Tetragonal ZrTaV2Ge2 from first principles

ZrTaV2Ge2 was modelled from TiTaV2Ge2 (P4mm) by replacing Ti by Zr.

r2SCAN: meta-GGA DFT (our DFT code), gave the structure
PBEsol: plane-wave DFT (our DFT code), relaxed for itself

Computing times, on virtual CPUs of a shared AMD EPYC server
Method | k-points | One run
r2SCAN (our DFT code) | 10×10×5 | 54 s on 1 CPU
PBEsol (our DFT code) | 10×10×5 | 32 s on 1 CPU
LAK (VASP) | 10×10×5 | not given
HSE06 (our DFT code) | 8×8×4 | 1.9 min on 2 CPUs
One run is the wall time to compute the 6-atom cell from scratch, at fixed geometry with those k-points, plus any analysis of its bands, orbitals and charges, which differs between methods.

The plasma energy is the unscreened one, from the bands' slopes on the Fermi surface, which was sampled on a fine grid of its own, and not on the k-mesh. It is not the plasmon's energy, which is shifted by transitions between bands. Among metals that have been measured, Drude fits to optical data mostly come within 10% of such values for simple and noble metals. They are up to about 40% lower for transition metals and their compounds, and lower still for strongly correlated ones. The mean over directions is a root mean square, and can be far from the value in any one direction: here the values in the basal plane and along c differ by a factor of up to 1.6. Spin-orbit coupling can matter with Ta: in tests on metals with 5d elements, it lowered the plasma energy by 5% typically and 17% at most. The resistivity is only the part that phonons cause in a perfect, ordered crystal, by the Boltzmann equation with harmonic phonons and no thermal expansion. In tests, half of 74 compounds measured 1.1 to 2 times r2SCAN's value, or 1.2 to 2.1 times PBEsol's, in part from their defects. A quarter measured more, carbides often several times as much, and a few about a third less than was computed. Spin-orbit coupling is left out, and can matter with Ta: in tests with Ta, W, Re, Ir and Pt, leaving it out put the resistivity 4 to 36% low. The mean over directions is the inverse of the mean conductivity, and is near a polycrystal's value.

The crystal is tetragonal (P4mm). Its primitive cell in extended XYZ format, in Å:
6
Lattice="3.6428 0 0 0 3.6428 0 0 0 7.2079" pbc="T T T"
Zr 0 0 0.013
V 1.821 0 4.561
V 0 1.821 4.561
Ge 0 0 2.752
Ge 1.821 1.821 6.388
Ta 1.821 1.821 1.988

Formation energy (eV/atom): r2SCAN gives −0.593, PBEsol gives −0.582
Volume per atom (Å³): r2SCAN gives 15.94, PBEsol gives 15.62
Resistivity from phonons at 300 K (mean over directions), in μΩ cm: r2SCAN gives 26.7, PBEsol gives 25.8
Drude plasma energy (mean over directions), in eV: r2SCAN gives 3.43, PBEsol gives 3.63

It has no band gap in r2SCAN, and the states at the Fermi level are mainly V d and Ta d. It has none in HSE06 either.

At 0 K, r2SCAN finds no imaginary vibration in a supercell of 192 atoms, though the machine-learned potential PET-OMAD-S finds almost no stiffness against one strain.